Ag6Ti2CrF18 (P-3m1)

The starting structure is that of Na2TiF6 (P-3m1), with the Ti on one of its sites replaced by Cr, and Na replaced by Ag.

VASP relaxed the atoms and the lattice in PBE+U, with PBE PAW potentials (F, Ti_pv, Cr_pv, Ag), a 520 eV cutoff, Gaussian smearing of 0.05 eV, U = 3.7 eV on Cr d and 3×3×5 k-points along the computed cell's own vectors. r2SCAN was run once at that geometry, with no U, from the same starting spins. Its potential for Cr has the 3p shell in the core. The spins are collinear and spin–orbit coupling is left out, so no moment has an orbital part. An atom's moment is the part within a sphere round it, so the atoms' moments needn't add up to the cell's. In a test, such moments on V to Ni lay typically 0.2 to 0.4 μB from measured ordered moments.

Computing times, on virtual CPUs of a shared server
Method | k-points | Work | Runs | Total CPU time
PBE+U (VASP) | 3×3×5 | 1 cell of 27 atoms, relaxed | 7 | 13 h
r2SCAN (VASP) | 3×3×5 | 1 cell of 27 atoms, fixed geometry | 1 | 3.2 h
A total includes any relaxation, mostly from another method's geometry, and further runs for band edges, spin states, other properties or references, whose cells and meshes can differ.

In a metal, r2SCAN tends to overstate moments. The PBE+U formation energy is against the pure elements, each relaxed by the same method but with no U on Cr. It includes the fitted corrections of Wang et al. (2021) that the Materials Project uses: −0.462 eV for each F and −1.999 eV for each Cr. In a test on known compounds, such values lay typically 0.05 eV per atom from measured enthalpies, and over 0.18 in one case of ten. It doesn't show whether the crystal is stable against other compounds.

Property | Method and value
Net spin moment of the 27-atom cell | PBE+U gives 2.00 μB, r2SCAN gives 2.00 μB
Formation energy | PBE+U gives −2.452 eV/atom
Volume | PBE+U gives 15.76 Å³ per atom

In PBE+U the state given has parallel spins, and no gap or one of under 0.1 eV. Its spins started with sizes of 0.6 μB on Ti and 4 μB on Cr. The crystal was relaxed from a start with parallel spins. No other order was tried, so the true one is left open. The relaxation kept the symmetry of the atoms and their starting spins. Any distortions of under 0.02 Å were then averaged out.

The crystal is trigonal (P-3m1). Its 27-atom cell in extended XYZ format, in Å:
27
Lattice="10.0264 0 0 -5.0132 8.6832 0 0 0 4.888" pbc="T T T"
F 3.656 3.678 3.694
F 5.013 1.327 3.694
F 6.37 3.678 3.694
F -1.357 5.005 1.194
F 0 7.356 1.194
F 1.357 5.005 1.194
F 6.363 2.115 1.519
F 5.013 4.453 1.519
F 3.664 2.115 1.519
F -3.571 7.85 1.033
F 0 1.665 1.033
F 3.571 7.85 1.033
F 1.442 0.833 3.855
F 5.013 7.018 3.855
F 8.584 0.833 3.855
F -1.35 6.568 3.369
F 0 4.23 3.369
F 1.35 6.568 3.369
Ti 5.013 2.894 2.549
Ti 0 5.789 2.339
Cr 0 0 0
Ag 1.695 2.935 0
Ag -3.319 5.748 0
Ag 6.637 0 0
Ag 3.319 5.748 0
Ag -1.695 2.935 0
Ag 3.389 0 0

Spin moments in μB, in the same order of atoms:
PBE+U: −0.01 −0.01 −0.01 −0.01 −0.01 −0.01 0.00 0.00 0.00 −0.04 −0.04 −0.04 −0.04 −0.04 −0.04 0.00 0.00 0.00 0.00 0.00 2.94 −0.11 −0.11 −0.11 −0.11 −0.11 −0.11
r2SCAN: −0.01 −0.01 −0.01 −0.01 −0.01 −0.01 0.00 0.00 0.00 −0.03 −0.03 −0.03 −0.03 −0.03 −0.03 0.00 0.00 0.00 0.00 0.00 2.78 −0.10 −0.10 −0.10 −0.10 −0.10 −0.10